Relaxed structures: Pt8Al

Films of Pt8Al with (100) faces were cut to different thicknesses. Each has the bulk's composition, and bare surfaces. Indices refer to the conventional cell of the ordered crystal (I4/mmm). On the cubic axes of the simpler crystal in which Al and Pt aren't told apart, (100) is of the type {110}. The in-plane lattice was held at the bulk's, and all atoms relaxed.

The (100) surface of Pt8Al (I4/mmm), 4.1 Å film, relaxed in r2SCAN:
9
Lattice="8.3166 0 0 0 3.9114 0 0 0 15.8258" pbc="T T F"
Pt 0 0 6.585
Pt 2.838 0 6.614
Pt 5.478 0 6.614
Pt 1.368 1.956 7.913
Al 4.158 1.956 7.913
Pt 6.949 1.956 7.913
Pt 0 0 9.241
Pt 2.838 0 9.211
Pt 5.478 0 9.211

The (100) surface of Pt8Al (I4/mmm), 4.1 Å film, relaxed in PBEsol:
9
Lattice="8.2722 0 0 0 3.8958 0 0 0 15.8258" pbc="T T F"
Pt 0 0 6.599
Pt 2.815 0 6.616
Pt 5.457 0 6.616
Pt 1.368 1.948 7.913
Al 4.136 1.948 7.913
Pt 6.904 1.948 7.913
Pt 0 0 9.227
Pt 2.815 0 9.21
Pt 5.457 0 9.21

The (100) surface of Pt8Al (I4/mmm), 8.3 Å film, relaxed in r2SCAN:
18
Lattice="8.3166 0 0 0 3.9114 0 0 0 19.9618" pbc="T T F"
Pt 0 0 6.647
Pt 2.829 0 6.584
Pt 5.488 0 6.584
Al 4.158 1.956 7.76
Pt 1.39 1.956 7.923
Pt 6.927 1.956 7.923
Pt 2.794 0 9.213
Pt 5.522 0 9.213
Pt 0 0 9.444
Pt 4.158 1.956 10.518
Pt 1.364 1.956 10.749
Pt 6.953 1.956 10.749
Pt 2.768 0 12.039
Pt 5.548 0 12.039
Al 0 0 12.202
Pt 4.158 1.956 13.315
Pt 1.33 1.956 13.378
Pt 6.987 1.956 13.378

The (100) surface of Pt8Al (I4/mmm), 8.3 Å film, relaxed in PBEsol:
18
Lattice="8.2722 0 0 0 3.8958 0 0 0 19.9618" pbc="T T F"
Pt 2.807 0 6.608
Pt 5.465 0 6.608
Pt 0 0 6.664
Al 4.136 1.948 7.783
Pt 1.385 1.948 7.922
Pt 6.887 1.948 7.922
Pt 2.775 0 9.236
Pt 5.497 0 9.236
Pt 0 0 9.426
Pt 4.136 1.948 10.535
Pt 1.361 1.948 10.726
Pt 6.911 1.948 10.726
Pt 2.751 0 12.04
Pt 5.521 0 12.04
Al 0 0 12.178
Pt 4.136 1.948 13.298
Pt 1.329 1.948 13.354
Pt 6.943 1.948 13.354

The (100) surface of Pt8Al (I4/mmm), 12.4 Å film, relaxed in r2SCAN:
27
Lattice="8.3166 0 0 0 3.9114 0 0 0 24.0977" pbc="T T F"
Pt 0 0 6.612
Pt 2.837 0 6.601
Pt 5.479 0 6.601
Al 4.158 1.956 7.805
Pt 1.404 1.956 7.876
Pt 6.913 1.956 7.876
Pt 2.796 0 9.254
Pt 5.521 0 9.254
Pt 0 0 9.364
Pt 4.158 1.956 10.605
Pt 1.352 1.956 10.711
Pt 6.965 1.956 10.711
Al 0 0 12.049
Pt 2.747 0 12.049
Pt 5.57 0 12.049
Pt 1.352 1.956 13.386
Pt 6.965 1.956 13.386
Pt 4.158 1.956 13.493
Pt 0 0 14.734
Pt 2.796 0 14.844
Pt 5.521 0 14.844
Pt 1.404 1.956 16.222
Pt 6.913 1.956 16.222
Al 4.158 1.956 16.293
Pt 0 0 17.486
Pt 2.837 0 17.496
Pt 5.479 0 17.496

The (100) surface of Pt8Al (I4/mmm), 12.4 Å film, relaxed in PBEsol:
27
Lattice="8.2722 0 0 0 3.8958 0 0 0 24.0977" pbc="T T F"
Pt 0 0 6.641
Pt 2.815 0 6.631
Pt 5.457 0 6.631
Al 4.136 1.948 7.827
Pt 1.394 1.948 7.897
Pt 6.878 1.948 7.897
Pt 2.777 0 9.278
Pt 5.495 0 9.278
Pt 0 0 9.371
Pt 4.136 1.948 10.619
Pt 1.349 1.948 10.713
Pt 6.923 1.948 10.713
Al 0 0 12.049
Pt 2.735 0 12.049
Pt 5.537 0 12.049
Pt 1.349 1.948 13.385
Pt 6.923 1.948 13.385
Pt 4.136 1.948 13.479
Pt 0 0 14.727
Pt 2.777 0 14.819
Pt 5.495 0 14.819
Pt 1.394 1.948 16.201
Pt 6.878 1.948 16.201
Al 4.136 1.948 16.27
Pt 0 0 17.457
Pt 2.815 0 17.466
Pt 5.457 0 17.466

The (100) surface of Pt8Al (I4/mmm), 16.5 Å film, relaxed in r2SCAN:
36
Lattice="8.3166 0 0 0 3.9114 0 0 0 28.2336" pbc="T T F"
Pt 0 0 6.612
Pt 2.836 0 6.586
Pt 5.48 0 6.586
Al 4.158 1.956 7.778
Pt 1.399 1.956 7.876
Pt 6.918 1.956 7.876
Pt 2.792 0 9.231
Pt 5.525 0 9.231
Pt 0 0 9.376
Pt 4.158 1.956 10.567
Pt 1.35 1.956 10.725
Pt 6.967 1.956 10.725
Pt 2.74 0 12.018
Pt 5.577 0 12.018
Al 0 0 12.073
Pt 1.35 1.956 13.416
Pt 4.158 1.956 13.431
Pt 6.967 1.956 13.416
Pt 0 0 14.803
Pt 2.808 0 14.817
Pt 5.508 0 14.817
Pt 1.419 1.956 16.215
Al 4.158 1.956 16.16
Pt 6.898 1.956 16.215
Pt 2.808 0 17.509
Pt 5.508 0 17.509
Pt 0 0 17.667
Pt 4.158 1.956 18.858
Pt 1.367 1.956 19.002
Pt 6.95 1.956 19.002
Pt 2.759 0 20.358
Pt 5.557 0 20.358
Al 0 0 20.456
Pt 1.322 1.956 21.648
Pt 4.158 1.956 21.622
Pt 6.994 1.956 21.648

The (100) surface of Pt8Al (I4/mmm), 16.5 Å film, relaxed in PBEsol:
36
Lattice="8.2722 0 0 0 3.8958 0 0 0 28.2336" pbc="T T F"
Pt 2.814 0 6.626
Pt 5.458 0 6.626
Pt 0 0 6.651
Al 4.136 1.948 7.816
Pt 1.391 1.948 7.905
Pt 6.881 1.948 7.905
Pt 2.774 0 9.268
Pt 5.498 0 9.268
Pt 0 0 9.388
Pt 4.136 1.948 10.598
Pt 1.348 1.948 10.731
Pt 6.924 1.948 10.731
Pt 2.728 0 12.035
Pt 5.544 0 12.035
Al 0 0 12.078
Pt 1.347 1.948 13.418
Pt 4.136 1.948 13.439
Pt 6.925 1.948 13.418
Pt 0 0 14.795
Pt 2.789 0 14.816
Pt 5.483 0 14.816
Pt 1.408 1.948 16.199
Al 4.136 1.948 16.156
Pt 6.864 1.948 16.199
Pt 2.788 0 17.503
Pt 5.484 0 17.503
Pt 0 0 17.636
Pt 4.136 1.948 18.846
Pt 1.362 1.948 18.966
Pt 6.911 1.948 18.966
Pt 2.745 0 20.329
Pt 5.527 0 20.329
Al 0 0 20.418
Pt 1.322 1.948 21.607
Pt 4.136 1.948 21.583
Pt 6.95 1.948 21.607
